Relaxed structures: HfTiS2Se2

Sheets with different numbers of (100) layers were taken from layered HfTiS2Se2, stacked as in the bulk. Indices refer to the conventional cell of the ordered crystal (Pm). On the hexagonal axes of the simpler crystal in which Ti and Hf aren't told apart, (100) is of the type {0001}. Each sheet stands free in vacuum, and its atoms and in-plane lattice relaxed.

HfTiS2Se2 (Pm), relaxed in PBE+D3(BJ) (GPAW):
{"group": "Pm", "cell": {"a": 5.819, "b": 3.549, "c": 6.144, "beta": 90.07}, "sites": [["Hf", "1a", 0.9832, 0, 0.0002], ["S", "1a", 0.7534, 0, 0.6543], ["S", "1b", 0.7432, 0.5, 0.1783], ["Se", "1a", 0.2631, 0, 0.342], ["Se", "1b", 0.2685, 0.5, 0.8246], ["Ti", "1b", 0.9886, 0.5, 0.5007]]}

A sheet of HfTiS2Se2 (Pm), 1 layer, relaxed in PBE+D3(BJ) (GPAW):
6
Lattice="6.1611 0 0 0 3.5608 0 0 0 16.0516" pbc="T T F"
Se 2.099 0 6.523
Se 5.081 1.78 6.497
Ti 3.089 1.78 8.124
Hf 0.003 0 8.17
S 4.031 0 9.493
S 1.1 1.78 9.557

A sheet of HfTiS2Se2 (Pm), 2 layers, relaxed in PBE+D3(BJ) (GPAW):
12
Lattice="6.1505 0 0 0 3.5545 0 0 0 21.8762" pbc="T T F"
Se 2.103 0 6.507
Se 5.068 1.777 6.476
Hf 0.002 0 8.138
Ti 3.077 1.777 8.122
S 4.028 0 9.48
S 1.095 1.777 9.537
Se 5.082 1.777 12.34
Se 2.102 0 12.367
Hf 0.008 0 14.016
Ti 3.094 1.777 13.953
S 4.029 0 15.336
S 1.109 1.777 15.401

A sheet of HfTiS2Se2 (Pm), 3 layers, relaxed in PBE+D3(BJ) (GPAW):
18
Lattice="6.1469 0 0 0 3.5522 0 0 0 27.7008" pbc="T T F"
Se 2.102 0 6.499
Se 5.066 1.776 6.469
Hf 0.003 0 8.132
Ti 3.075 1.776 8.116
S 4.026 0 9.474
S 1.095 1.776 9.532
Se 5.074 1.776 12.323
Se 2.107 0 12.355
Hf 0.008 0 13.984
Ti 3.085 1.776 13.952
S 4.031 0 15.322
S 1.104 1.776 15.38
Se 2.108 0 18.197
Se 5.086 1.776 18.17
Hf 0.015 0 19.846
Ti 3.099 1.776 19.782
S 4.034 0 21.167
S 1.116 1.776 21.232
